Relaxed structures from a DFT study of Mg on Hf's site in HfO2 (P42/nmc)

They can include metastable forms and reference structures, such as a clean host or a free molecule. Learned potentials proposed many of the starting structures, and made any amorphous part.

A periodic cell (Hf47MgO96, charge +2), relaxed in r2SCAN:
144
Lattice="0 -7.1528 10.4038 7.1528 -10.7293 0 7.1528 10.7293 0" pbc="T T T"
O 8.088 -6.162 0.204
O 8.099 -2.639 0.2
O 8.082 4.421 0.246
O 8.124 7.834 0.193
O 4.704 -6.313 0.333
O 4.493 -2.635 0.29
O 11.755 -2.626 0.27
O 4.345 0.855 0.271
O 8.123 0.909 0.251
O 11.779 0.871 0.306
O 4.425 4.421 0.301
O 1.062 0.89 0.372
Hf 0.992 -1.026 1.07
Hf 8.019 -7.95 1.174
Hf 4.494 -4.458 1.248
Hf 11.563 -4.449 1.161
Hf 8.025 -4.405 1.273
Hf 7.966 -0.873 1.262
Hf 11.456 -0.877 1.285
Hf 8.001 2.662 1.323
Hf 11.662 2.666 1.342
Hf 4.387 -0.862 1.375
Hf 4.33 2.626 1.368
Hf 7.878 6.136 1.356
O 2.647 -4.517 2.256
O 6.276 -4.494 2.307
O 9.841 -4.465 2.26
O 13.384 -1.143 2.297
O 6.215 -0.99 2.308
O 9.739 -0.874 2.302
O 9.83 2.605 2.305
O 6.21 2.705 2.292
O 6.081 6.028 2.318
O 9.635 -8.264 2.367
O 6.35 -8.22 2.371
O 2.601 -1.048 2.408
O 7.186 -10.804 2.64
O 8.015 -6.25 2.812
O 0.731 -2.923 2.771
O 8.056 -2.714 2.826
O 4.476 0.852 2.823
O 7.963 0.887 2.848
O 4.486 -6.349 2.9
O 4.464 -2.821 2.87
O 11.609 -2.64 2.858
O 11.601 0.775 2.904
O 4.327 4.215 2.94
O 8.034 4.434 2.892
Hf 2.55 -2.878 3.636
Hf 6.269 -2.646 3.833
Hf 2.678 -6.303 3.925
Hf 9.727 -6.269 3.9
Hf 6.263 -6.194 3.909
Hf 9.822 -2.723 3.881
Hf 6.177 0.915 3.887
Hf 9.745 0.889 3.869
Hf 6.154 4.432 3.859
Hf 13.349 -2.706 3.954
Mg 2.859 1.161 3.976
Hf 6.089 -9.755 4.086
O 2.797 -4.458 4.899
O 9.835 -4.505 4.902
O 6.251 -4.42 4.914
O 9.923 -0.916 4.887
O 6.353 -0.848 4.91
O 6.33 2.665 4.916
O 9.938 2.653 4.898
O 6.431 6.243 4.89
O 6.165 -11.657 4.968
O 6.29 -7.994 4.975
O 9.84 -7.907 5.053
O 3.592 -1.766 5.136
O 8.114 -9.898 5.263
O 8.106 -2.67 5.438
O 1.007 -2.543 5.353
O 4.544 -9.821 5.535
O 4.497 -6.261 5.488
O 7.977 -6.223 5.462
O 11.785 -6.217 5.495
O 11.644 -2.756 5.464
O 4.723 -2.649 5.497
O 4.453 0.93 5.463
O 8.182 0.92 5.47
O 8.218 4.488 5.528
Hf 8.08 -8.072 6.417
Hf 0.9 -4.422 6.447
Hf 8.071 -0.875 6.427
Hf 7.915 -11.59 6.537
Hf 4.454 -8.031 6.545
Hf 11.605 -8 6.48
Hf 4.432 -4.564 6.523
Hf 11.632 -4.489 6.547
Hf 8.025 -4.44 6.489
Hf 11.589 -0.956 6.463
Hf 8.055 2.696 6.528
Hf 4.555 -0.723 6.669
O 9.783 -11.357 7.341
O 6.177 -11.567 7.55
O 2.692 -7.87 7.528
O 6.259 -7.939 7.522
O 6.226 -4.386 7.507
O 9.829 -4.44 7.506
O 13.439 -4.354 7.485
O 2.681 -4.311 7.505
O 9.816 -0.848 7.504
O 6.248 2.761 7.503
O 9.831 -8.051 7.554
O 6.388 -0.775 7.563
O 8.05 -13.251 8.023
O 7.959 -9.759 7.983
O 4.446 -9.717 8.085
O 8.06 -6.184 8.057
O 11.619 -6.197 8.089
O 0.889 -6.146 8.119
O 4.458 -6.122 8.087
O 8.037 -2.698 8.062
O 11.608 -2.659 8.076
O 4.469 -2.466 8.102
O 4.516 0.899 8.094
O 8.103 1.039 8.062
Hf 9.774 -9.786 8.994
Hf 6.246 -13.381 9.102
Hf 2.698 -9.949 9.099
Hf 6.204 -9.77 9.104
Hf 2.66 -6.286 9.147
Hf 6.275 -6.253 9.051
Hf 13.414 -6.284 9.092
Hf 9.815 -6.23 9.097
Hf 2.677 -2.683 9.08
Hf 6.25 -2.741 9.11
Hf 9.811 -2.736 9.065
Hf 6.329 0.856 9.106
O 9.924 -11.56 10.006
O 6.408 -15.208 10.077
O 6.268 -11.554 10.113
O 2.627 -8.125 10.128
O 6.297 -7.986 10.13
O 9.935 -8.022 10.117
O 6.263 -4.507 10.116
O 9.977 -4.471 10.123
O 2.651 -4.428 10.117
O 10.08 -0.988 10.061
O 6.237 -0.947 10.146
O 6.501 2.668 10.067

A periodic cell (Hf47MgO96, charge -1, atomic moments summing to 0.9 μB), relaxed in r2SCAN:
144
Lattice="0 -7.1528 10.4038 7.1528 -10.7293 0 7.1528 10.7293 0" pbc="T T T"
O 4.424 0.883 0.242
O 4.532 -6.287 0.303
O 8.043 -6.184 0.275
O 4.45 -2.661 0.29
O 8.061 -2.671 0.278
O 11.664 -2.677 0.309
O 8.07 0.886 0.284
O 11.675 0.884 0.291
O 4.437 4.425 0.302
O 8.055 4.445 0.301
O 8.048 7.949 0.278
O 0.91 0.878 0.71
Hf 8.059 -7.927 1.339
Hf 4.467 -4.462 1.288
Hf 11.618 -4.499 1.305
Hf 8.057 -4.423 1.325
Hf 4.449 -0.873 1.318
Hf 8.043 -0.891 1.319
Hf 11.621 -0.899 1.333
Hf 4.45 2.634 1.334
Hf 8.039 2.661 1.32
Hf 11.623 2.672 1.329
Hf 8.05 6.197 1.335
Hf 0.908 -1.04 1.35
O 6.26 -8.073 2.337
O 9.848 -7.884 2.305
O 2.682 -4.538 2.296
O 6.264 -4.498 2.299
O 9.832 -4.448 2.309
O 2.703 -1.094 2.302
O 6.244 -0.95 2.298
O 9.826 -0.901 2.309
O 13.409 -0.912 2.338
O 6.248 2.699 2.31
O 9.824 2.652 2.302
O 6.263 6.251 2.311
O 4.466 0.88 2.825
O 4.462 -6.289 2.893
O 8.03 -6.272 2.898
O 4.485 -2.773 2.916
O 0.883 -2.704 2.908
O 8.049 -2.706 2.887
O 11.615 -2.7 2.899
O 8.015 0.874 2.885
O 11.595 0.875 2.891
O 4.487 4.512 2.921
O 8.046 4.461 2.934
O 8.095 -9.87 3.035
Hf 6.221 -9.854 3.926
Hf 9.84 -6.384 3.925
Hf 6.243 -6.269 3.9
Hf 2.694 -6.217 3.936
Hf 6.263 -2.7 3.898
Hf 9.836 -2.747 3.926
Hf 13.395 -2.701 3.907
Hf 2.698 -2.584 3.928
Mg 2.778 0.878 3.949
Hf 6.189 0.884 3.893
Hf 9.798 0.883 3.917
Hf 6.254 4.464 3.926
O 6.141 -11.665 4.908
O 6.154 -8.037 4.906
O 6.267 -4.485 4.913
O 9.826 -4.544 4.915
O 13.408 -4.479 4.931
O 2.668 -4.421 4.918
O 6.344 -0.917 4.885
O 9.84 -0.925 4.894
O 6.336 2.676 4.901
O 9.842 2.689 4.898
O 9.839 -8.103 4.996
O 2.686 -0.87 5.001
O 7.839 -9.855 5.505
O 4.446 -9.848 5.498
O 8.014 -6.303 5.487
O 11.655 -6.3 5.497
O 4.425 -6.231 5.486
O 0.848 -2.665 5.497
O 4.507 -2.665 5.496
O 8.087 -2.721 5.498
O 11.572 -2.732 5.502
O 4.642 0.879 5.518
O 8.119 0.884 5.512
O 8.075 4.483 5.594
Hf 8.08 -11.615 6.5
Hf 8.082 -8.087 6.482
Hf 11.598 -8.085 6.502
Hf 4.48 -8.044 6.475
Hf 4.467 -4.454 6.499
Hf 8.055 -4.507 6.486
Hf 11.619 -4.511 6.506
Hf 0.893 -4.432 6.527
Hf 4.447 -0.881 6.505
Hf 8.047 -0.916 6.483
Hf 11.632 -0.92 6.486
Hf 8.041 2.656 6.522
O 6.266 -11.653 7.506
O 6.272 -8.065 7.5
O 2.693 -8.031 7.513
O 2.689 -4.518 7.52
O 6.266 -4.48 7.502
O 9.83 -4.474 7.514
O 13.404 -4.518 7.521
O 6.26 -0.917 7.504
O 9.833 -0.914 7.507
O 6.245 2.701 7.519
O 9.836 -11.642 7.563
O 9.831 -8.077 7.557
O 8.055 -13.456 8.096
O 8.06 -9.86 8.089
O 4.468 -9.842 8.088
O 4.503 -6.275 8.062
O 8.06 -6.262 8.084
O 11.589 -6.26 8.092
O 4.459 -2.724 8.101
O 8.047 -2.698 8.105
O 11.635 -2.708 8.098
O 4.468 0.882 8.105
O 8.043 0.898 8.096
O 0.889 -6.281 8.296
Hf 6.259 -13.407 9.121
Hf 2.685 -9.852 9.105
Hf 6.251 -9.823 9.083
Hf 9.84 -9.831 9.124
Hf 2.748 -6.277 9.093
Hf 6.277 -6.27 9.078
Hf 9.819 -6.264 9.119
Hf 13.343 -6.27 9.119
Hf 2.683 -2.69 9.135
Hf 6.252 -2.711 9.095
Hf 9.844 -2.7 9.086
Hf 6.259 0.873 9.121
O 6.346 -15.213 10.124
O 6.225 -11.597 10.097
O 9.879 -11.617 10.132
O 2.602 -8.055 10.115
O 13.491 -8.06 10.126
O 6.27 -8.038 10.103
O 9.864 -8.045 10.134
O 2.587 -4.496 10.12
O 6.269 -4.5 10.109
O 9.865 -4.48 10.116
O 6.215 -0.935 10.105
O 9.896 -0.924 10.101

A periodic cell (Hf47MgO96, charge +1, atomic moments summing to 0.8 μB), relaxed in r2SCAN:
144
Lattice="0 -7.1528 10.4038 7.1528 -10.7293 0 7.1528 10.7293 0" pbc="T T T"
O 11.591 -2.601 0.241
O 4.441 -6.201 0.299
O 8.04 -6.236 0.322
O 4.438 -2.682 0.294
O 8.036 -2.607 0.325
O 11.575 0.947 0.295
O 0.925 0.979 0.268
O 7.957 0.96 0.317
O 7.921 4.49 0.346
O 4.434 4.62 0.252
O 7.969 8.125 0.307
O 4.327 0.925 0.572
Hf 8.067 -4.438 1.344
Hf 11.638 -4.371 1.331
Hf 0.933 -0.783 1.329
Hf 11.663 -0.827 1.325
Hf 11.664 2.74 1.313
Hf 4.446 2.857 1.261
Hf 8.023 6.336 1.304
Hf 8.128 -8.021 1.372
Hf 4.464 -4.444 1.365
Hf 4.438 -0.909 1.394
Hf 8.061 -0.814 1.371
Hf 8.024 2.734 1.378
O 6.305 -7.999 2.331
O 2.652 -4.635 2.288
O 9.856 -4.38 2.329
O 2.642 -1.137 2.318
O 13.443 -0.921 2.336
O 6.16 2.443 2.326
O 9.862 2.701 2.318
O 6.252 6.216 2.342
O 9.882 -7.965 2.386
O 6.266 -4.46 2.353
O 6.262 -0.857 2.362
O 9.877 -0.88 2.358
O 8.063 -9.841 2.837
O 4.496 -6.27 2.925
O 8.085 -6.215 2.917
O 0.879 -2.801 2.923
O 4.455 -2.756 2.911
O 11.645 -2.666 2.878
O 8.025 -2.634 2.929
O 8.114 0.879 2.911
O 11.679 0.92 2.891
O 4.478 4.48 2.875
O 7.956 4.289 2.967
O 4.345 0.627 3.261
Hf 6.351 -9.786 3.892
Hf 2.669 -6.268 3.869
Hf 6.302 -6.261 3.899
Hf 6.241 -2.696 3.947
Hf 9.851 -2.638 3.882
Hf 13.434 -2.613 3.906
Hf 6.341 0.912 3.903
Hf 9.918 0.916 3.913
Hf 9.863 -6.301 3.969
Hf 2.656 -2.611 3.957
Hf 6.212 4.537 3.995
Mg 2.505 0.939 4.061
O 6.155 -11.556 4.918
O 6.178 -8.022 4.935
O 2.379 -4.522 4.862
O 6.296 -4.521 4.946
O 9.639 -4.387 4.901
O 13.389 -4.37 4.945
O 5.793 -0.834 4.886
O 9.693 -0.849 4.942
O 5.848 2.636 4.915
O 9.609 2.682 4.919
O 9.967 -8.042 5.086
O 2.778 -0.872 5.05
O 4.334 -9.779 5.517
O 7.973 -9.799 5.51
O 4.33 -6.271 5.531
O 8.077 -6.294 5.52
O 11.554 -6.038 5.458
O 4.366 -2.912 5.465
O 0.852 -2.586 5.512
O 7.794 -2.574 5.549
O 11.527 -2.604 5.483
O 7.762 0.885 5.545
O 7.73 4.42 5.59
Hf 8.098 -11.566 6.539
Hf 0.899 -4.447 6.47
Hf 8.06 -4.44 6.47
Hf 4.427 -1.203 6.545
Hf 11.676 -0.829 6.512
Hf 4.53 -8.036 6.561
Hf 8.124 -8.042 6.556
Hf 11.597 -7.743 6.55
Hf 4.503 -4.579 6.625
Hf 11.65 -4.311 6.556
Hf 8.088 -0.86 6.603
Hf 8.069 2.679 6.573
O 4.41 0.888 6.724
O 6.286 -11.62 7.531
O 2.714 -8.061 7.536
O 6.307 -7.991 7.548
O 2.673 -4.535 7.516
O 13.415 -4.491 7.54
O 9.851 -4.416 7.521
O 6.25 -0.968 7.535
O 9.89 -0.857 7.548
O 9.812 -11.695 7.626
O 6.294 -4.47 7.553
O 6.242 2.68 7.585
O 9.843 -8.015 7.672
O 8.044 -13.473 8.118
O 4.524 -9.797 8.101
O 8.041 -9.812 8.119
O 0.919 -6.296 8.123
O 8.082 -6.193 8.12
O 11.621 -6.231 8.082
O 4.459 -2.715 8.08
O 11.656 -2.661 8.102
O 8.088 -2.64 8.132
O 8.089 0.897 8.117
O 4.5 -6.249 8.208
O 4.45 0.856 8.202
Hf 6.294 -13.364 9.143
Hf 2.749 -9.793 9.133
Hf 9.845 -6.191 9.15
Hf 13.445 -6.187 9.099
Hf 2.655 -2.588 9.146
Hf 6.295 -2.6 9.126
Hf 9.872 -2.637 9.13
Hf 6.262 -9.779 9.169
Hf 9.719 -9.731 9.241
Hf 2.675 -6.204 9.167
Hf 6.34 -6.203 9.155
Hf 6.375 1.003 9.181
O 6.197 -15.157 10.136
O 6.284 -11.578 10.15
O 2.655 -8.018 10.142
O 2.724 -4.399 10.15
O 6.112 -4.415 10.129
O 9.781 -4.408 10.146
O 9.736 -0.852 10.127
O 6.269 -0.808 10.132
O 9.736 -11.55 10.174
O 6.188 -7.997 10.158
O 9.753 -7.953 10.215
O 13.399 -7.95 10.168

A periodic cell (Hf19MgO40), relaxed in r2SCAN:
60
Lattice="3.5764 7.1528 -5.2019 3.5764 7.1528 5.2019 7.1528 -3.5764 -5.2019" pbc="T T T"
O 9.674 2.668 -8.061
O 8.001 4.447 -7.535
Hf 6.218 4.352 -6.558
Hf 9.886 4.427 -6.546
O 6.222 6.261 -5.594
O 6.258 2.625 -5.497
O 9.827 2.656 -5.497
O 9.808 6.265 -5.506
O 13.414 9.805 -5.514
O 8.037 4.452 -4.952
O 8.031 8.029 -5.043
O 8.083 0.845 -4.885
O 4.45 4.433 -4.941
O 11.633 8.009 -4.888
O 6.236 6.296 -4.106
Hf 4.525 2.616 -3.992
Hf 8.029 2.639 -3.954
Hf 8.313 6.245 -3.962
Hf 4.165 6.265 -3.973
Hf 8.018 -0.98 -3.928
Hf 11.758 6.191 -3.945
Hf 7.907 9.748 -3.923
Hf 11.468 9.779 -3.866
O 6.259 -0.919 -2.884
O 6.254 2.777 -2.872
O 9.775 2.938 -2.944
O 9.978 6.255 -2.865
O 6.198 9.935 -2.882
O 9.687 9.861 -2.853
O 2.775 2.781 -2.837
O 4.478 7.892 -2.45
O 7.962 7.881 -2.452
O 4.494 0.938 -2.407
O 8.042 1.009 -2.286
O 4.545 4.808 -2.293
O 7.93 4.825 -2.297
O 11.562 8.122 -2.265
O 7.981 11.749 -2.307
Hf 2.731 0.993 -1.389
Hf 9.842 4.457 -1.376
Hf 6.253 0.899 -1.344
Hf 2.661 4.504 -1.318
Mg 6.199 8.037 -1.27
Hf 9.689 7.951 -1.342
Hf 6.237 11.498 -1.256
Hf 6.24 4.447 -1.191
O 2.686 2.678 -0.281
O 9.8 6.213 -0.296
O 6.24 6.251 -0.26
O 6.264 2.631 -0.246
O 6.257 9.767 -0.219
O 0.821 0.888 0.156
O 4.331 8.039 0.248
O 4.46 4.417 0.305
O 8.022 4.401 0.281
O 8.167 8.008 0.255
Hf 8.01 6.214 1.236
Hf 4.476 6.258 1.269
O 6.269 6.281 2.352
O 4.545 8.099 2.814

A periodic cell (Hf19MgO40), relaxed in r2SCAN:
60
Lattice="3.5764 7.1528 -5.2019 3.5764 7.1528 5.2019 7.1528 -3.5764 -5.2019" pbc="T T T"
O 9.926 2.421 -8.101
O 8.083 4.448 -7.453
Hf 6.114 4.424 -6.618
Hf 9.773 4.636 -6.341
O 6.424 2.739 -5.565
O 9.847 2.729 -5.494
O 6.253 6.239 -5.531
O 9.812 6.432 -5.444
O 13.472 9.873 -5.432
O 8.1 0.951 -4.959
O 4.544 4.443 -4.967
O 7.985 8.087 -5.009
O 11.627 8.141 -4.93
O 8.223 4.549 -4.805
Hf 7.891 -0.813 -4.027
Hf 8.237 9.863 -4.027
Hf 8.102 2.735 -3.901
Hf 4.595 6.228 -3.937
Hf 11.664 6.346 -3.861
Hf 8.074 6.391 -3.911
Hf 4.418 2.685 -3.846
Hf 11.767 9.895 -3.85
O 6.283 2.38 -3.017
O 9.94 9.934 -2.957
O 6.222 -0.875 -2.852
O 9.929 2.652 -2.853
O 6.346 6.068 -2.907
O 9.807 6.165 -2.852
O 2.681 2.71 -2.69
O 5.288 8.83 -2.48
O 8.185 0.728 -2.355
O 4.285 7.726 -2.401
O 8.111 8.166 -2.449
O 4.34 0.781 -2.342
O 4.566 4.321 -2.309
O 11.598 8.011 -2.319
O 7.787 11.089 -2.31
O 8.038 4.202 -2.207
Hf 6.263 0.943 -1.442
Hf 9.879 4.457 -1.363
Hf 2.716 4.51 -1.29
Hf 9.814 8.095 -1.292
Hf 6.288 4.637 -1.227
Hf 2.651 0.994 -1.147
Mg 6.574 8.146 -1.09
Hf 6.216 11.637 -1.121
O 6.144 2.71 -0.366
O 9.938 6.254 -0.302
O 6.308 6.389 -0.212
O 6.271 9.885 -0.057
O 2.701 2.746 -0.013
O 0.947 0.891 0.249
O 8.052 4.506 0.328
O 4.501 4.563 0.255
O 8.214 8.067 0.293
O 4.303 8.189 0.28
Hf 4.437 6.414 1.171
Hf 7.92 6.28 1.358
O 6.103 5.947 2.274
O 4.543 8.033 2.846

A periodic cell (Hf19MgO40, charge +1, atomic moments summing to 0.8 μB), relaxed in r2SCAN:
60
Lattice="3.5764 7.1528 -5.2019 3.5764 7.1528 5.2019 7.1528 -3.5764 -5.2019" pbc="T T T"
O 9.757 2.721 -8.121
O 7.931 4.481 -7.583
Hf 9.708 4.573 -6.584
Hf 6.165 4.477 -6.522
O 10.358 2.875 -5.611
O 6.322 2.712 -5.508
O 10.127 6.268 -5.518
O 13.491 9.888 -5.544
O 6.31 6.203 -5.411
O 4.429 4.449 -4.982
O 8.211 4.472 -4.96
O 8.104 8.026 -4.961
O 11.678 8.216 -4.983
O 8.38 1.115 -4.937
Hf 8.044 -0.726 -4.039
Hf 11.554 10.004 -3.952
Hf 4.377 2.695 -3.941
Hf 4.429 6.241 -3.873
Hf 7.945 2.766 -3.813
Hf 7.985 6.236 -3.85
Hf 11.636 6.571 -3.839
Hf 7.88 9.74 -3.817
O 6.298 -1.049 -2.958
O 6.143 2.625 -2.896
O 9.807 2.775 -2.931
O 6.247 6.136 -2.879
O 9.79 6.266 -2.891
O 9.762 9.849 -2.933
O 2.71 2.77 -2.765
O 6.125 9.855 -2.821
O 7.998 0.951 -2.384
O 4.444 4.544 -2.373
O 7.991 8.058 -2.39
O 11.591 8.075 -2.352
O 7.957 11.589 -2.375
O 4.479 0.759 -2.297
O 7.977 4.462 -2.324
O 4.499 7.826 -2.007
Hf 9.723 8.103 -1.383
Hf 6.293 0.992 -1.287
Hf 2.693 4.506 -1.316
Hf 9.712 4.522 -1.288
Hf 6.156 4.63 -1.288
Hf 6.17 11.566 -1.253
Hf 2.785 0.848 -1.171
Mg 6.353 8.074 -1.226
O 6.434 2.782 -0.355
O 10.123 6.369 -0.385
O 2.683 2.669 -0.238
O 6.172 6.296 -0.107
O 6.12 9.816 -0.148
O 4.473 4.313 0.209
O 8.192 4.634 0.24
O 8.164 8.05 0.283
O 1.02 0.906 0.425
Hf 4.438 5.997 1.315
Hf 7.916 6.342 1.37
O 4.567 8.08 1.535
O 6.172 6.233 2.457
O 4.497 8.118 3.006

A periodic cell (Hf19MgO40, charge +2), relaxed in HSE06:
60
Lattice="3.5764 7.1528 -5.2019 3.5764 7.1528 5.2019 7.1528 -3.5764 -5.2019" pbc="T T T"
O 9.591 2.577 -7.95
O 10.601 3.581 -7.85
O 10.037 6.162 -7.85
O 7.991 4.645 -7.474
Hf 6.135 4.402 -6.61
Hf 9.62 4.564 -6.24
O 6.302 2.642 -5.545
O 6.166 6.188 -5.485
O 9.688 2.676 -5.371
O 13.457 9.801 -5.403
O 9.793 6.31 -5.261
O 4.479 4.355 -5.137
O 8.017 0.885 -5.008
O 7.915 8.031 -4.954
O 11.581 7.976 -5.017
O 8.013 4.529 -4.86
Hf 4.558 6.14 -4.126
Hf 8.035 -0.84 -3.999
Hf 4.316 2.624 -4.007
Hf 11.439 9.666 -3.968
Hf 7.965 2.698 -3.902
Hf 11.635 6.129 -3.904
Hf 7.903 9.802 -3.89
Hf 7.988 6.34 -3.762
Hf 4.576 -0.85 -3.669
O 6.11 2.711 -2.921
O 9.771 9.997 -2.948
O 2.659 2.519 -2.8
O 9.764 2.772 -2.816
O 6.098 9.714 -2.789
O 9.775 6.178 -2.738
O 6.148 6.287 -2.707
O 4.269 4.475 -2.585
O 7.895 11.606 -2.494
O 8.012 1.022 -2.398
O 11.559 8.018 -2.439
O 8.112 8.123 -2.433
O 4.518 0.749 -2.314
O 7.944 4.407 -2.315
Hf 6.026 4.326 -1.556
Hf 9.77 4.445 -1.363
Hf 6.296 0.841 -1.274
Hf 2.658 0.881 -1.293
Hf 2.616 4.509 -1.265
Hf 9.784 7.945 -1.262
Mg 6.437 8.213 -1.301
Hf 6.184 11.57 -1.284
O 6.274 2.655 -0.297
O 2.726 2.748 -0.22
O 6.186 9.862 -0.153
O 9.838 6.221 -0.132
O 4.512 4.62 0.039
O 7.134 5.263 0.029
O 4.469 7.944 0.102
O 7.983 7.96 0.235
O 1.034 0.909 0.287
O 8.24 4.384 0.285
Hf 4.32 6.26 1.34
O 6.172 6.34 2.248
O 4.415 8.046 2.832

A periodic cell (Hf19MgO40, charge +1, net moment 1 μB), relaxed in HSE06:
60
Lattice="3.5764 7.1528 -5.2019 3.5764 7.1528 5.2019 7.1528 -3.5764 -5.2019" pbc="T T T"
O 9.886 2.588 -8.163
O 8.063 4.372 -7.615
Hf 6.249 4.582 -6.463
Hf 9.881 4.569 -6.543
O 9.583 2.76 -5.594
O 9.562 6.332 -5.568
O 13.437 9.84 -5.562
O 5.955 2.633 -5.514
O 6.132 6.393 -5.483
O 7.788 4.494 -4.952
O 4.503 4.612 -4.986
O 11.595 7.977 -5.006
O 7.873 0.876 -4.947
O 7.804 8.133 -4.7
Hf 4.5 6.464 -3.967
Hf 8.077 10.038 -3.982
Hf 8.105 2.724 -3.944
Hf 8.036 6.268 -3.884
Hf 11.64 9.734 -3.906
Hf 4.53 2.953 -3.841
Hf 11.765 6.221 -3.843
Hf 8.212 -0.825 -3.732
O 4.349 0.885 -3.597
O 9.885 2.878 -2.993
O 6.297 -0.849 -2.91
O 6.328 2.551 -2.895
O 6.204 6.151 -2.901
O 9.903 6.236 -2.943
O 9.79 9.642 -2.913
O 2.733 2.719 -2.684
O 6.405 9.797 -2.725
O 8.226 0.887 -2.352
O 8.033 4.5 -2.397
O 11.697 8.044 -2.395
O 4.449 8.08 -2.436
O 8.064 11.649 -2.403
O 4.529 4.4 -2.335
O 4.459 0.871 -2.173
O 7.998 7.764 -1.977
Hf 9.816 4.477 -1.406
Hf 6.446 0.956 -1.349
Hf 2.748 4.575 -1.34
Hf 6.304 4.654 -1.287
Mg 6.109 8.088 -1.275
Hf 9.972 8.083 -1.325
Hf 6.404 11.494 -1.208
Hf 2.619 1.094 -1.127
O 9.357 6.356 -0.405
O 6.113 2.696 -0.319
O 2.683 2.87 -0.113
O 6.387 6.373 -0.15
O 6.408 9.798 -0.055
O 0.794 1.121 0.177
O 7.99 4.301 0.17
O 4.461 4.674 0.187
O 4.326 8.109 0.22
Hf 8.057 5.968 1.295
Hf 4.616 6.382 1.338
O 6.316 6.128 2.409
O 4.563 8.072 2.832

A periodic cell (Hf19MgO40), relaxed in HSE06:
60
Lattice="3.5764 7.1528 -5.2019 3.5764 7.1528 5.2019 7.1528 -3.5764 -5.2019" pbc="T T T"
O 9.913 2.92 -8.094
O 7.921 4.453 -7.619
Hf 6.175 4.457 -6.519
Hf 9.607 4.526 -6.485
O 6.326 2.675 -5.547
O 9.787 2.703 -5.472
O 6.231 6.23 -5.479
O 9.767 6.344 -5.506
O 13.501 9.761 -5.519
O 8.061 0.953 -5.013
O 4.528 4.369 -5.003
O 8.047 4.518 -4.981
O 7.984 8.1 -5.001
O 11.633 8.086 -5.003
Hf 8.025 -0.802 -4.022
Hf 4.449 2.59 -3.954
Hf 8.027 2.718 -3.955
Hf 4.482 6.122 -3.993
Hf 8.035 6.342 -3.882
Hf 11.706 6.376 -3.884
Hf 7.968 9.797 -3.865
Hf 11.653 9.895 -3.924
O 6.327 -1.162 -2.929
O 6.231 2.713 -2.919
O 9.794 2.707 -2.898
O 6.197 6.266 -2.87
O 9.872 6.311 -2.937
O 6.174 9.85 -2.866
O 9.822 9.813 -2.943
O 2.721 2.609 -2.825
O 4.505 0.8 -2.38
O 7.975 0.888 -2.406
O 4.421 4.51 -2.385
O 8.035 4.539 -2.373
O 8.077 8.046 -2.43
O 11.715 8.092 -2.432
O 7.991 11.617 -2.385
Hf 6.223 4.58 -1.361
Hf 9.843 8.033 -1.39
Hf 2.679 0.884 -1.299
Hf 6.251 0.987 -1.295
Hf 9.808 4.414 -1.333
Hf 2.705 4.502 -1.261
Hf 6.171 11.483 -1.326
Mg 6.53 7.989 -1.206
O 4.536 8.036 -1.116
O 10.013 6.24 -0.384
O 2.623 2.703 -0.283
O 6.3 2.759 -0.316
O 6.262 9.814 -0.167
O 6.297 6.201 -0.143
O 4.399 4.451 0.236
O 8.203 4.475 0.218
O 8.214 7.988 0.231
O 4.378 8.057 0.332
O 0.991 0.864 0.467
Hf 4.467 6.163 1.333
Hf 8.004 6.227 1.293
O 6.23 6.262 2.375
O 4.465 8.031 2.878

A periodic cell (Hf19MgO40, charge -1, net moment 1 μB), relaxed in HSE06:
60
Lattice="3.5764 7.1528 -5.2019 3.5764 7.1528 5.2019 7.1528 -3.5764 -5.2019" pbc="T T T"
O 9.81 2.644 -8.075
O 8.06 4.485 -7.557
Hf 6.279 4.494 -6.516
Hf 9.828 4.535 -6.456
O 6.309 2.695 -5.555
O 9.764 2.698 -5.515
O 6.206 6.28 -5.47
O 9.808 6.358 -5.495
O 13.517 9.825 -5.484
O 8.043 0.957 -4.973
O 4.486 4.388 -4.965
O 8.053 4.542 -4.955
O 7.995 8.105 -4.995
O 11.665 8.073 -4.969
O 4.544 8.034 -4.415
Hf 4.426 2.595 -3.956
Hf 8.069 -0.746 -3.885
Hf 8.037 2.755 -3.932
Hf 4.467 6.099 -3.86
Hf 11.627 6.289 -3.936
Hf 8.018 6.352 -3.904
Hf 11.632 9.848 -3.926
Hf 8.041 9.851 -3.892
O 6.277 -0.903 -2.872
O 2.665 2.609 -2.879
O 6.224 2.625 -2.947
O 9.828 2.712 -2.918
O 6.273 6.072 -2.896
O 9.808 6.178 -2.903
O 9.846 9.874 -2.923
O 6.29 10.018 -2.9
O 4.476 0.881 -2.377
O 8.056 8.04 -2.423
O 11.591 8.001 -2.383
O 8.051 0.916 -2.347
O 4.418 4.446 -2.331
O 8.002 4.366 -2.332
O 8.083 11.685 -2.332
O 4.543 8.005 -2.189
Hf 6.269 0.97 -1.36
Hf 9.758 4.417 -1.354
Hf 2.742 0.911 -1.312
Hf 2.613 4.5 -1.301
Hf 6.211 4.572 -1.298
Mg 6.375 8.023 -1.279
Hf 9.791 8.01 -1.321
Hf 6.287 11.527 -1.294
O 2.581 2.688 -0.289
O 6.27 2.718 -0.307
O 9.985 6.198 -0.318
O 6.259 6.277 -0.21
O 6.258 9.774 -0.24
O 8.106 4.471 0.24
O 4.426 4.485 0.257
O 8.234 7.991 0.251
O 4.255 8.059 0.366
Hf 8.048 6.237 1.288
Hf 4.496 6.266 1.313
O 6.292 6.279 2.341
O 4.48 7.979 3.051
